Relaxed structures: BaIrRhCu

In BaIrRhCu, one Ir atom in 8 was replaced by Ru or In. All runs used one cell of 32 atoms, in which the atoms and the lattice relaxed.

BaIrRhCu (R3m), spin-polarized, relaxed in r2SCAN:
{"group": "R3m", "cell": {"a": 4.366, "c": 16.512}, "sites": [["Ba", "3a", 0, 0, 0.9993], ["Cu", "3a", 0, 0, 0.1828], ["Ir", "3a", 0, 0, 0.4908], ["Rh", "3a", 0, 0, 0.8156]]}

Ru substituting for Ir in BaIrRhCu (R3m), 1 in 8, spin-polarized, relaxed in r2SCAN:
{"group": "R3m", "cell": {"a": 8.727, "c": 33.086}, "sites": [["Ba", "3a", 0, 0, 0.4994], ["Ba", "3a", 0, 0, 0.9999], ["Ba", "9b", 0.0007, 0.5003, 0.9994], ["Ba", "9b", 0.167, 0.334, 0.833], ["Cu", "3a", 0, 0, 0.0917], ["Cu", "3a", 0, 0, 0.5913], ["Cu", "9b", 0.0005, 0.5003, 0.0916], ["Cu", "9b", 0.1667, 0.3334, 0.9247], ["Ir", "3a", 0, 0, 0.2453], ["Ir", "9b", 0.1667, 0.3334, 0.5786], ["Ir", "9b", 0.1667, 0.3335, 0.0792], ["Rh", "3a", 0, 0, 0.4075], ["Rh", "3a", 0, 0, 0.9081], ["Rh", "9b", 0.0004, 0.5002, 0.4078], ["Rh", "9b", 0.1667, 0.3335, 0.2411], ["Ru", "3a", 0, 0, 0.7446]]}

Ru substituting for Ir in BaIrRhCu (R3m), 1 in 8, spin-polarized, relaxed in PBEsol:
{"group": "R3m", "cell": {"a": 8.654, "c": 32.487}, "sites": [["Ba", "3a", 0, 0, 0.4995], ["Ba", "3a", 0, 0, 0.9995], ["Ba", "9b", 0.0014, 0.5007, 0.9992], ["Ba", "9b", 0.167, 0.3341, 0.8331], ["Cu", "3a", 0, 0, 0.0925], ["Cu", "3a", 0, 0, 0.5923], ["Cu", "9b", 0.0015, 0.5008, 0.0925], ["Cu", "9b", 0.1667, 0.3334, 0.9257], ["Ir", "3a", 0, 0, 0.2459], ["Ir", "9b", 0.0012, 0.5006, 0.7457], ["Ir", "9b", 0.1667, 0.3335, 0.5792], ["Rh", "3a", 0, 0, 0.4067], ["Rh", "3a", 0, 0, 0.9069], ["Rh", "9b", 0.0038, 0.5019, 0.4069], ["Rh", "9b", 0.1667, 0.3335, 0.24], ["Ru", "3a", 0, 0, 0.7448]]}

In substituting for Ir in BaIrRhCu (R3m), 1 in 8, spin-polarized, relaxed in r2SCAN:
{"group": "R3m", "cell": {"a": 8.771, "c": 33.061}, "sites": [["Ba", "3a", 0, 0, 0.0003], ["Ba", "3a", 0, 0, 0.5008], ["Ba", "9b", 0.0099, 0.5049, 0.4993], ["Ba", "9b", 0.1724, 0.3448, 0.3347], ["Cu", "3a", 0, 0, 0.4088], ["Cu", "3a", 0, 0, 0.9071], ["Cu", "9b", 0.167, 0.3339, 0.742], ["Cu", "9b", 0.1702, 0.3403, 0.2414], ["In", "3a", 0, 0, 0.255], ["Ir", "3a", 0, 0, 0.7539], ["Ir", "9b", 0.0004, 0.5002, 0.7549], ["Ir", "9b", 0.1672, 0.3345, 0.5877], ["Rh", "3a", 0, 0, 0.0928], ["Rh", "3a", 0, 0, 0.5931], ["Rh", "9b", 0.0007, 0.5004, 0.092], ["Rh", "9b", 0.0083, 0.5041, 0.5925]]}

In substituting for Ir in BaIrRhCu (R3m), 1 in 8, spin-polarized, relaxed in PBEsol:
{"group": "R3m", "cell": {"a": 8.707, "c": 32.449}, "sites": [["Ba", "3a", 0, 0, 0.4995], ["Ba", "3a", 0, 0, 0.9987], ["Ba", "9b", 0.0115, 0.5058, 0.9979], ["Ba", "9b", 0.1719, 0.3438, 0.8342], ["Cu", "3a", 0, 0, 0.0931], ["Cu", "3a", 0, 0, 0.592], ["Cu", "9b", 0.001, 0.5005, 0.5919], ["Cu", "9b", 0.006, 0.503, 0.0923], ["In", "3a", 0, 0, 0.7447], ["Ir", "3a", 0, 0, 0.2475], ["Ir", "9b", 0.0007, 0.5004, 0.746], ["Ir", "9b", 0.1668, 0.3336, 0.5797], ["Rh", "3a", 0, 0, 0.406], ["Rh", "3a", 0, 0, 0.9054], ["Rh", "9b", 0.167, 0.3341, 0.2402], ["Rh", "9b", 0.1706, 0.3413, 0.7403]]}
